Relaxed structures: MgRh2Ga4

One point defect at a time was put into MgRh2Ga4: Ga vacancy; Rh vacancy; Mg-on-Rh antisite. The perfect cell has 28 atoms. Its lattice was held, and the atoms relaxed.

MgRh2Ga4 (P42/mnm), relaxed in r2SCAN (VASP):
{"group": "P4_2/mnm", "cell": {"a": 8.713, "c": 2.94}, "sites": [["Ga", "8i", 0.0699, 0.307, 0.5], ["Mg", "2a", 0, 0, 0], ["Rh", "4f", 0.1913, 0.8087, 0.5]]}

MgRh2Ga4 (P42/mnm), relaxed in PBEsol (VASP):
{"group": "P4_2/mnm", "cell": {"a": 8.698, "c": 2.922}, "sites": [["Ga", "8i", 0.0696, 0.3068, 0.5], ["Mg", "2a", 0, 0, 0], ["Rh", "4f", 0.1915, 0.8085, 0.5]]}

A neutral Ga vacancy in MgRh2Ga4 (P42/mnm), 28-atom cell, relaxed in r2SCAN (VASP):
27
Lattice="0 0 5.8808 8.7128 0 0 0 8.7128 0" pbc="T T T"
Mg 0.055 0.061 0
Ga 5.024 1.676 0
Rh 2.676 2.498 0
Ga 6.957 3.738 0
Rh 5.966 6.012 0
Ga 3.64 6.828 0
Ga 0.634 2.797 1.412
Ga 8.134 6.018 1.419
Ga 2.725 0.589 1.539
Rh 7.088 1.683 1.48
Mg 4.3 4.335 1.481
Rh 1.666 7.089 1.462
Ga 6.078 8.097 1.467
Ga 4.988 1.728 2.94
Rh 2.651 2.73 2.94
Ga 7.03 3.77 2.94
Ga 1.591 5.008 2.94
Rh 6.038 6.048 2.94
Ga 3.734 7.019 2.94
Mg 8.693 8.686 2.94
Ga 2.725 0.589 4.342
Rh 7.088 1.683 4.401
Mg 4.3 4.335 4.4
Rh 1.666 7.089 4.419
Ga 6.078 8.097 4.414
Ga 0.634 2.797 4.468
Ga 8.134 6.018 4.462

A neutral Ga vacancy in MgRh2Ga4 (P42/mnm), 28-atom cell, relaxed in PBEsol (VASP):
27
Lattice="0 0 5.8431 8.6983 0 0 0 8.6983 0" pbc="T T T"
Mg 0.042 0.05 0
Ga 4.999 1.661 0
Rh 2.667 2.525 0
Ga 6.943 3.728 0
Rh 5.975 6.001 0
Ga 3.663 6.864 0
Ga 0.625 2.79 1.409
Ga 8.128 6.001 1.419
Rh 1.667 7.066 1.447
Ga 2.72 0.585 1.51
Rh 7.07 1.677 1.47
Mg 4.283 4.338 1.466
Ga 6.058 8.085 1.458
Ga 4.972 1.718 2.922
Rh 2.649 2.71 2.922
Ga 7.009 3.759 2.922
Ga 1.61 4.992 2.922
Rh 6.027 6.033 2.922
Ga 3.731 7.007 2.922
Mg 0.007 8.69 2.922
Ga 2.72 0.585 4.334
Rh 7.07 1.677 4.373
Ga 0.625 2.79 4.434
Mg 4.283 4.338 4.377
Ga 8.128 6.001 4.424
Rh 1.667 7.066 4.396
Ga 6.058 8.085 4.385

A neutral Rh vacancy in MgRh2Ga4 (P42/mnm), 28-atom cell, relaxed in r2SCAN (VASP):
{"group": "Amm2", "cell": {"a": 5.881, "b": 12.322, "c": 12.322}, "sites": [["Ga", "4d", 0, 0.1847, 0.6121], ["Ga", "4d", 0, 0.203, 0.3643], ["Ga", "4e", 0.5, 0.185, 0.3859], ["Ga", "4e", 0.5, 0.1907, 0.6206], ["Ga", "8f", 0.2378, 0.1175, 0.1938], ["Ga", "8f", 0.2531, 0.1127, 0.814], ["Mg", "2a", 0, 0, 0.0029], ["Mg", "2b", 0.5, 0, 0.0085], ["Mg", "4c", 0.2555, 0, 0.4984], ["Rh", "2a", 0, 0, 0.6861], ["Rh", "2b", 0.5, 0, 0.3048], ["Rh", "2b", 0.5, 0, 0.6904], ["Rh", "8f", 0.248, 0.1916, 0.0012]]}

A neutral Rh vacancy in MgRh2Ga4 (P42/mnm), 28-atom cell, relaxed in PBEsol (VASP):
{"group": "Amm2", "cell": {"a": 5.843, "b": 12.301, "c": 12.301}, "sites": [["Ga", "4d", 0, 0.1856, 0.6142], ["Ga", "4d", 0, 0.1964, 0.3682], ["Ga", "4e", 0.5, 0.1864, 0.3841], ["Ga", "4e", 0.5, 0.1905, 0.6205], ["Ga", "8f", 0.2381, 0.1176, 0.1933], ["Ga", "8f", 0.2531, 0.1144, 0.8135], ["Mg", "2a", 0, 0, 0.0005], ["Mg", "2b", 0.5, 0, 0.0081], ["Mg", "4c", 0.2533, 0, 0.4974], ["Rh", "2a", 0, 0, 0.6876], ["Rh", "2b", 0.5, 0, 0.3047], ["Rh", "2b", 0.5, 0, 0.69], ["Rh", "8f", 0.248, 0.1915, 0.001]]}

A neutral Mg-on-Rh antisite in MgRh2Ga4 (P42/mnm), 28-atom cell, relaxed in r2SCAN (VASP):
{"group": "Amm2", "cell": {"a": 5.881, "b": 12.322, "c": 12.322}, "sites": [["Ga", "4d", 0, 0.184, 0.6097], ["Ga", "4d", 0, 0.2103, 0.364], ["Ga", "4e", 0.5, 0.1815, 0.3893], ["Ga", "4e", 0.5, 0.1866, 0.6184], ["Ga", "8f", 0.2526, 0.1138, 0.8139], ["Ga", "8f", 0.2621, 0.1291, 0.1882], ["Mg", "2a", 0, 0, 0.0121], ["Mg", "2a", 0, 0, 0.3128], ["Mg", "2b", 0.5, 0, 0.0011], ["Mg", "4c", 0.2595, 0, 0.5086], ["Rh", "2a", 0, 0, 0.69], ["Rh", "2b", 0.5, 0, 0.3054], ["Rh", "2b", 0.5, 0, 0.695], ["Rh", "8f", 0.2503, 0.1917, 0.9988]]}

A neutral Mg-on-Rh antisite in MgRh2Ga4 (P42/mnm), 28-atom cell, relaxed in PBEsol (VASP):
{"group": "Amm2", "cell": {"a": 5.843, "b": 12.301, "c": 12.301}, "sites": [["Ga", "4d", 0, 0.1841, 0.611], ["Ga", "4d", 0, 0.2091, 0.3652], ["Ga", "4e", 0.5, 0.1825, 0.3875], ["Ga", "4e", 0.5, 0.1865, 0.6186], ["Ga", "8f", 0.2538, 0.1144, 0.8139], ["Ga", "8f", 0.2607, 0.1287, 0.188], ["Mg", "2a", 0, 0, 0.0085], ["Mg", "2a", 0, 0, 0.3138], ["Mg", "2b", 0.5, 0, 0.0028], ["Mg", "4c", 0.259, 0, 0.5083], ["Rh", "2a", 0, 0, 0.691], ["Rh", "2b", 0.5, 0, 0.3049], ["Rh", "2b", 0.5, 0, 0.6944], ["Rh", "8f", 0.2505, 0.192, 0.999]]}
